Relaxed structures: TaReSe3Te

Hydrostatic pressure was applied to TaReSe3Te. The atoms and the lattice relaxed at each pressure.

TaReSe3Te (P3m1), spin-polarized, unstable to distortion according to a learned potential, relaxed in PBE+D3(BJ) (VASP):
{"group": "P3m1", "cell": {"a": 3.452, "c": 12.576}, "sites": [["Re", "1b", "1/3", "2/3", 0.2545], ["Se", "1b", "1/3", "2/3", 0.6073], ["Se", "1c", "2/3", "1/3", 0.1308], ["Se", "1c", "2/3", "1/3", 0.3781], ["Ta", "1c", "2/3", "1/3", 0.738], ["Te", "1b", "1/3", "2/3", 0.8913]]}

TaReSe3Te (P3m1), at 1.5 GPa, spin-polarized, relaxed in PBE+D3(BJ) (VASP):
{"group": "P3m1", "cell": {"a": 3.419, "c": 12.391}, "sites": [["Re", "1b", "1/3", "2/3", 0.2544], ["Se", "1b", "1/3", "2/3", 0.6046], ["Se", "1c", "2/3", "1/3", 0.1273], ["Se", "1c", "2/3", "1/3", 0.3814], ["Ta", "1c", "2/3", "1/3", 0.7381], ["Te", "1b", "1/3", "2/3", 0.8942]]}

TaReSe3Te (P3m1), at 3 GPa, spin-polarized, relaxed in PBE+D3(BJ) (VASP):
{"group": "P3m1", "cell": {"a": 3.393, "c": 12.266}, "sites": [["Re", "1b", "1/3", "2/3", 0.2544], ["Se", "1b", "1/3", "2/3", 0.6027], ["Se", "1c", "2/3", "1/3", 0.125], ["Se", "1c", "2/3", "1/3", 0.3834], ["Ta", "1c", "2/3", "1/3", 0.7382], ["Te", "1b", "1/3", "2/3", 0.8963]]}

TaReSe3Te (P3m1), at 6 GPa, spin-polarized, relaxed in PBE+D3(BJ) (VASP):
{"group": "P3m1", "cell": {"a": 3.339, "c": 12.103}, "sites": [["Re", "1b", "1/3", "2/3", 0.2542], ["Se", "1b", "1/3", "2/3", 0.5995], ["Se", "1c", "2/3", "1/3", 0.1208], ["Se", "1c", "2/3", "1/3", 0.387], ["Ta", "1c", "2/3", "1/3", 0.7382], ["Te", "1b", "1/3", "2/3", 0.9002]]}
